Relaxed structures: Ba4Ga

In Ba4Ga, every Ga atom was replaced by Al, Ge, In or Sn. Each began in the structure of Ba4Ga, and the atoms and the lattice relaxed within its symmetry.

Ba4Ga (I4/m), relaxed in PBEsol (our DFT code):
{"group": "I4/m", "cell": {"a": 10.591, "c": 4.138}, "sites": [["Ba", "8h", 0.0642, 0.7533, 0.5], ["Ga", "2a", 0, 0, 0]]}

Ba4Ga (I4/m), relaxed in r2SCAN+SOC (our DFT code):
{"group": "I4/m", "cell": {"a": 11.014, "c": 4.22}, "sites": [["Ba", "8h", 0.0571, 0.7569, 0.5], ["Ga", "2a", 0, 0, 0]]}

Ba4Ga (I4/m), relaxed in TM (VASP):
{"group": "I4/m", "cell": {"a": 10.752, "c": 4.17}, "sites": [["Ba", "8h", 0.0616, 0.754, 0.5], ["Ga", "2a", 0, 0, 0]]}

Ba4Ga (I4/m), relaxed in HSE06 (our DFT code):
{"group": "I4/m", "cell": {"a": 11.072, "c": 4.235}, "sites": [["Ba", "8h", 0.0596, 0.756, 0.5], ["Ga", "2a", 0, 0, 0]]}

Ba4Al (I4/m), relaxed in PBEsol (our DFT code):
{"group": "I4/m", "cell": {"a": 10.626, "c": 4.198}, "sites": [["Al", "2a", 0, 0, 0], ["Ba", "8h", 0.067, 0.7498, 0.5]]}

Ba4Al (I4/m), relaxed in r2SCAN+SOC (our DFT code):
{"group": "I4/m", "cell": {"a": 11.079, "c": 4.287}, "sites": [["Al", "2a", 0, 0, 0], ["Ba", "8h", 0.0603, 0.7536, 0.5]]}

Ba4Ge (I4/m), relaxed in PBEsol (our DFT code):
{"group": "I4/m", "cell": {"a": 10.425, "c": 4.267}, "sites": [["Ba", "8h", 0.06, 0.7612, 0.5], ["Ge", "2a", 0, 0, 0]]}

Ba4Ge (I4/m), relaxed in r2SCAN+SOC (our DFT code):
{"group": "I4/m", "cell": {"a": 10.909, "c": 4.323}, "sites": [["Ba", "8h", 0.0523, 0.766, 0.5], ["Ge", "2a", 0, 0, 0]]}

Ba4In (I4/m), relaxed in PBEsol (our DFT code):
{"group": "I4/m", "cell": {"a": 10.705, "c": 4.295}, "sites": [["Ba", "8h", 0.0697, 0.746, 0.5], ["In", "2a", 0, 0, 0]]}

Ba4In (I4/m), relaxed in r2SCAN+SOC (our DFT code):
{"group": "I4/m", "cell": {"a": 11.16, "c": 4.375}, "sites": [["Ba", "8h", 0.0623, 0.7502, 0.5], ["In", "2a", 0, 0, 0]]}

Ba4Sn (I4/m), relaxed in PBEsol (our DFT code):
{"group": "I4/m", "cell": {"a": 10.419, "c": 4.528}, "sites": [["Ba", "8h", 0.0673, 0.7514, 0.5], ["Sn", "2a", 0, 0, 0]]}

Ba4Sn (I4/m), relaxed in r2SCAN+SOC (our DFT code):
{"group": "I4/m", "cell": {"a": 10.961, "c": 4.567}, "sites": [["Ba", "8h", 0.0594, 0.7568, 0.5], ["Sn", "2a", 0, 0, 0]]}

Ba4Sn (I4/m), relaxed in TM (VASP):
{"group": "I4/m", "cell": {"a": 10.595, "c": 4.538}, "sites": [["Ba", "8h", 0.065, 0.7519, 0.5], ["Sn", "2a", 0, 0, 0]]}

Ba4Sn (I4/m), relaxed in HSE06 (our DFT code):
{"group": "I4/m", "cell": {"a": 10.948, "c": 4.596}, "sites": [["Ba", "8h", 0.0611, 0.7569, 0.5], ["Sn", "2a", 0, 0, 0]]}

Ba4Al (I4/m), held on the lattice of Ba4Ga, relaxed in r2SCAN (our DFT code):
{"group": "I4/m", "cell": {"a": 11.016, "c": 4.219}, "sites": [["Al", "2a", 0, 0, 0], ["Ba", "8h", 0.0602, 0.7529, 0.5]]}

Ba4Al (I4/m), held on the lattice of Ba4Ga, relaxed in PBEsol (our DFT code):
{"group": "I4/m", "cell": {"a": 10.591, "c": 4.138}, "sites": [["Al", "2a", 0, 0, 0], ["Ba", "8h", 0.067, 0.7492, 0.5]]}

Ba4Al (I4/m), held on the lattice of Ba4Ga, relaxed in r2SCAN+SOC (our DFT code):
{"group": "I4/m", "cell": {"a": 11.015, "c": 4.219}, "sites": [["Al", "2a", 0, 0, 0], ["Ba", "8h", 0.0602, 0.7528, 0.5]]}
